Orthorhombic Sb2Fe2Ga2O9 from first principles

The starting structure is that of Bi2Fe2Ga2O9 (Pbam), with Bi replaced by Sb.

Method
VASP relaxed the atoms and the lattice in PBE+U, with PBE PAW potentials (O, Fe_pv, Ga_d, Sb), a 520 eV cutoff, Gaussian smearing of 0.05 eV, U = 5.3 eV on Fe d and 3×3×4 k-points along the computed cell's own vectors. r2SCAN was run once at that geometry, with no U, from the same starting spins. The spins are collinear and spin–orbit coupling is left out, so no moment has an orbital part. An atom's moment is the part within a sphere round it, so the atoms' moments needn't add up to the cell's. In a test, such moments on V to Ni lay typically 0.2 to 0.4 μB from measured ordered moments. In a test, a search of spin orders like the one below ended with antiparallel spins for three in four known antiferromagnets, and with parallel ones for seven in eight ferromagnets.

Computing times, on virtual CPUs of a shared server
Method | k-points | Work | Runs | Total CPU time
PBE+U (VASP) | 3×3×4 | 1 cell of 30 atoms, relaxed | 7 | 3.9 h
r2SCAN (VASP) | 3×3×4 | 1 cell of 30 atoms, fixed geometry | 1 | 62 min
A total includes any relaxation, mostly from another method's geometry, and further runs for band edges, spin states, other properties or references, whose cells and meshes can differ.

The PBE+U formation energy is against the pure elements, each relaxed by the same method but with no U on Fe. It includes the fitted corrections of Wang et al. (2021) that the Materials Project uses: −0.687 eV for each O and −2.256 eV for each Fe. In a test on known compounds, such values lay typically 0.05 eV per atom from measured enthalpies, and over 0.18 in one case of ten. It doesn't show whether the crystal is stable against other compounds.

Results
Net spin moment of the 30-atom cell: PBE+U gives 0.00 μB, r2SCAN gives 0.00 μB
Formation energy: PBE+U gives −1.907 eV/atom
Volume: PBE+U gives 13.70 Å³ per atom

In PBE+U the state given has antiparallel spins that cancel, and a gap at the computed k-points. Its spins started with sizes of 5 μB on Fe. The crystal was first relaxed from a start with parallel spins, and two other patterns of signs were then tried at that geometry. The lower lay 14 meV per atom of Fe below the first state, so it was relaxed in its turn and is the one given. The first had parallel spins, with a net moment of 20.00 μB for this cell. An order that wasn't tried may lie lower. The relaxation kept the symmetry of the atoms and their starting spins. Any distortions of under 0.02 Å were then averaged out.

Structure
The crystal is orthorhombic (Pbam). Its 30-atom cell in JSON:
{"lattice_angstrom": [[8.2212, 0.0, 0.0], [0.0, 8.3292, 0.0], [0.0, 0.0, 6.0019]], "species": ["O", "O", "O", "O", "O", "O", "O", "O", "O", "O", "O", "O", "O", "O", "O", "O", "O", "O", "Fe", "Fe", "Fe", "Fe", "Ga", "Ga", "Ga", "Ga", "Sb", "Sb", "Sb", "Sb"], "fractional": [[0.635, 0.709, 0.2414], [0.365, 0.291, 0.7586], [0.135, 0.791, 0.2414], [0.3512, 0.5724, 0.0], [0.6488, 0.4276, 0.0], [0.135, 0.791, 0.7586], [0.365, 0.291, 0.2414], [0.0, 0.5, 0.5], [0.865, 0.209, 0.7586], [0.8512, 0.9276, 0.0], [0.368, 0.5955, 0.5], [0.868, 0.9045, 0.5], [0.1488, 0.0724, 0.0], [0.132, 0.0955, 0.5], [0.5, 0.0, 0.5], [0.632, 0.4045, 0.5], [0.635, 0.709, 0.7586], [0.865, 0.209, 0.2414], [0.5, 0.5, 0.7416], [0.0, 0.0, 0.2584], [0.0, 0.0, 0.7416], [0.5, 0.5, 0.2584], [0.6502, 0.842, 0.5], [0.8498, 0.342, 0.5], [0.1502, 0.658, 0.5], [0.3498, 0.158, 0.5], [0.6931, 0.1822, 0.0], [0.3069, 0.8178, 0.0], [0.1931, 0.3178, 0.0], [0.8069, 0.6822, 0.0]]}

Spin moments in μB, in the same order of atoms:
PBE+U: 0.06 0.06 −0.06 0.13 0.13 −0.06 0.06 0.00 −0.06 −0.13 0.19 −0.19 −0.13 −0.19 0.00 0.19 0.06 −0.06 4.30 −4.30 −4.30 4.30 −0.01 0.01 0.01 −0.01 0.00 0.00 0.00 0.00
r2SCAN: 0.08 0.08 −0.08 0.17 0.17 −0.08 0.08 0.00 −0.08 −0.17 0.25 −0.25 −0.17 −0.25 0.00 0.25 0.08 −0.08 4.14 −4.14 −4.14 4.14 −0.01 0.01 0.01 −0.01 0.00 0.00 0.00 0.00